Relaxed structures: La2Rh3Ge

Biaxial strain was applied to La2Rh3Ge in the (0001) plane. Positive strain is tensile. Indices refer to the conventional cell of the ordered crystal (R-3m). The atoms and the rest of the lattice relaxed, so that the only stress is the imposed one.

La2Rh3Ge (R-3m), relaxed in vdW-DF3-opt2 (Quantum ESPRESSO):
{"group": "R-3m", "cell": {"a": 5.699, "c": 12.063}, "sites": [["Ge", "3a", 0, 0, 0], ["La", "6c", 0, 0, 0.3701], ["Rh", "9d", 0, 0.5, 0.5]]}

La2Rh3Ge (R-3m), relaxed in HSEsol (our DFT code):
{"group": "R-3m", "cell": {"a": 5.67, "c": 11.83}, "sites": [["Ge", "3a", 0, 0, 0], ["La", "6c", 0, 0, 0.3675], ["Rh", "9d", 0, 0.5, 0.5]]}

La2Rh3Ge (R-3m), -1.5% biaxial strain in the (0001) plane, relaxed in r2SCAN (our DFT code):
{"group": "R-3m", "cell": {"a": 5.643, "c": 12.162}, "sites": [["Ge", "3a", 0, 0, 0], ["La", "6c", 0, 0, 0.3699], ["Rh", "9d", 0, 0.5, 0.5]]}

La2Rh3Ge (R-3m), -1.5% biaxial strain in the (0001) plane, relaxed in PBEsol (our DFT code):
{"group": "R-3m", "cell": {"a": 5.567, "c": 12.105}, "sites": [["Ge", "3a", 0, 0, 0], ["La", "6c", 0, 0, 0.3717], ["Rh", "9d", 0, 0.5, 0.5]]}

La2Rh3Ge (R-3m), -1.5% biaxial strain in the (0001) plane, relaxed in vdW-DF3-opt2 (Quantum ESPRESSO):
{"group": "R-3m", "cell": {"a": 5.613, "c": 12.213}, "sites": [["Ge", "3a", 0, 0, 0], ["La", "6c", 0, 0, 0.3717], ["Rh", "9d", 0, 0.5, 0.5]]}

La2Rh3Ge (R-3m), -1.5% biaxial strain in the (0001) plane, relaxed in HSE06 (our DFT code):
{"group": "R-3m", "cell": {"a": 5.646, "c": 12.059}, "sites": [["Ge", "3a", 0, 0, 0], ["La", "6c", 0, 0, 0.3683], ["Rh", "9d", 0, 0.5, 0.5]]}

La2Rh3Ge (R-3m), -1.5% biaxial strain in the (0001) plane, relaxed in HSEsol (our DFT code):
{"group": "R-3m", "cell": {"a": 5.586, "c": 11.972}, "sites": [["Ge", "3a", 0, 0, 0], ["La", "6c", 0, 0, 0.369], ["Rh", "9d", 0, 0.5, 0.5]]}

La2Rh3Ge (R-3m), -3% biaxial strain in the (0001) plane, relaxed in r2SCAN (our DFT code):
{"group": "R-3m", "cell": {"a": 5.557, "c": 12.324}, "sites": [["Ge", "3a", 0, 0, 0], ["La", "6c", 0, 0, 0.3719], ["Rh", "9d", 0, 0.5, 0.5]]}

La2Rh3Ge (R-3m), -3% biaxial strain in the (0001) plane, relaxed in PBEsol (our DFT code):
{"group": "R-3m", "cell": {"a": 5.482, "c": 12.266}, "sites": [["Ge", "3a", 0, 0, 0], ["La", "6c", 0, 0, 0.3735], ["Rh", "9d", 0, 0.5, 0.5]]}

La2Rh3Ge (R-3m), -3% biaxial strain in the (0001) plane, relaxed in vdW-DF3-opt2 (Quantum ESPRESSO):
{"group": "R-3m", "cell": {"a": 5.528, "c": 12.377}, "sites": [["Ge", "3a", 0, 0, 0], ["La", "6c", 0, 0, 0.3735], ["Rh", "9d", 0, 0.5, 0.5]]}

La2Rh3Ge (R-3m), -3% biaxial strain in the (0001) plane, relaxed in HSE06 (our DFT code):
{"group": "R-3m", "cell": {"a": 5.56, "c": 12.206}, "sites": [["Ge", "3a", 0, 0, 0], ["La", "6c", 0, 0, 0.3701], ["Rh", "9d", 0, 0.5, 0.5]]}

La2Rh3Ge (R-3m), -3% biaxial strain in the (0001) plane, relaxed in HSEsol (our DFT code):
{"group": "R-3m", "cell": {"a": 5.5, "c": 12.118}, "sites": [["Ge", "3a", 0, 0, 0], ["La", "6c", 0, 0, 0.3707], ["Rh", "9d", 0, 0.5, 0.5]]}

La2Rh3Ge (R-3m), -4.5% biaxial strain in the (0001) plane, relaxed in r2SCAN (our DFT code):
{"group": "R-3m", "cell": {"a": 5.471, "c": 12.509}, "sites": [["Ge", "3a", 0, 0, 0], ["La", "6c", 0, 0, 0.3741], ["Rh", "9d", 0, 0.5, 0.5]]}

La2Rh3Ge (R-3m), -4.5% biaxial strain in the (0001) plane, relaxed in PBEsol (our DFT code):
{"group": "R-3m", "cell": {"a": 5.397, "c": 12.451}, "sites": [["Ge", "3a", 0, 0, 0], ["La", "6c", 0, 0, 0.3754], ["Rh", "9d", 0, 0.5, 0.5]]}

La2Rh3Ge (R-3m), -4.5% biaxial strain in the (0001) plane, relaxed in vdW-DF3-opt2 (Quantum ESPRESSO):
{"group": "R-3m", "cell": {"a": 5.443, "c": 12.568}, "sites": [["Ge", "3a", 0, 0, 0], ["La", "6c", 0, 0, 0.3754], ["Rh", "9d", 0, 0.5, 0.5]]}

La2Rh3Ge (R-3m), -4.5% biaxial strain in the (0001) plane, relaxed in HSE06 (our DFT code):
{"group": "R-3m", "cell": {"a": 5.474, "c": 12.356}, "sites": [["Ge", "3a", 0, 0, 0], ["La", "6c", 0, 0, 0.3721], ["Rh", "9d", 0, 0.5, 0.5]]}

La2Rh3Ge (R-3m), -4.5% biaxial strain in the (0001) plane, relaxed in HSEsol (our DFT code):
{"group": "R-3m", "cell": {"a": 5.415, "c": 12.269}, "sites": [["Ge", "3a", 0, 0, 0], ["La", "6c", 0, 0, 0.3728], ["Rh", "9d", 0, 0.5, 0.5]]}

La2Rh3Ge (R-3m), -4.5% biaxial strain in the (0001) plane, other dimensions held, relaxed in r2SCAN (our DFT code):
{"group": "R-3m", "cell": {"a": 5.471, "c": 12.013}, "sites": [["Ge", "3a", 0, 0, 0], ["La", "6c", 0, 0, 0.3722], ["Rh", "9d", 0, 0.5, 0.5]]}

La2Rh3Ge (R-3m), -4.5% biaxial strain in the (0001) plane, other dimensions held, relaxed in PBEsol (our DFT code):
{"group": "R-3m", "cell": {"a": 5.397, "c": 11.96}, "sites": [["Ge", "3a", 0, 0, 0], ["La", "6c", 0, 0, 0.3735], ["Rh", "9d", 0, 0.5, 0.5]]}

La2Rh3Ge (R-3m), -4.5% biaxial strain in the (0001) plane, other dimensions held, relaxed in vdW-DF3-opt2 (Quantum ESPRESSO):
{"group": "R-3m", "cell": {"a": 5.443, "c": 12.064}, "sites": [["Ge", "3a", 0, 0, 0], ["La", "6c", 0, 0, 0.3735], ["Rh", "9d", 0, 0.5, 0.5]]}

La2Rh3Ge (R-3m), -4.5% biaxial strain in the (0001) plane, other dimensions held, relaxed in HSE06 (our DFT code):
{"group": "R-3m", "cell": {"a": 5.474, "c": 11.918}, "sites": [["Ge", "3a", 0, 0, 0], ["La", "6c", 0, 0, 0.3709], ["Rh", "9d", 0, 0.5, 0.5]]}

La2Rh3Ge (R-3m), -4.5% biaxial strain in the (0001) plane, other dimensions held, relaxed in HSEsol (our DFT code):
{"group": "R-3m", "cell": {"a": 5.415, "c": 11.829}, "sites": [["Ge", "3a", 0, 0, 0], ["La", "6c", 0, 0, 0.3715], ["Rh", "9d", 0, 0.5, 0.5]]}
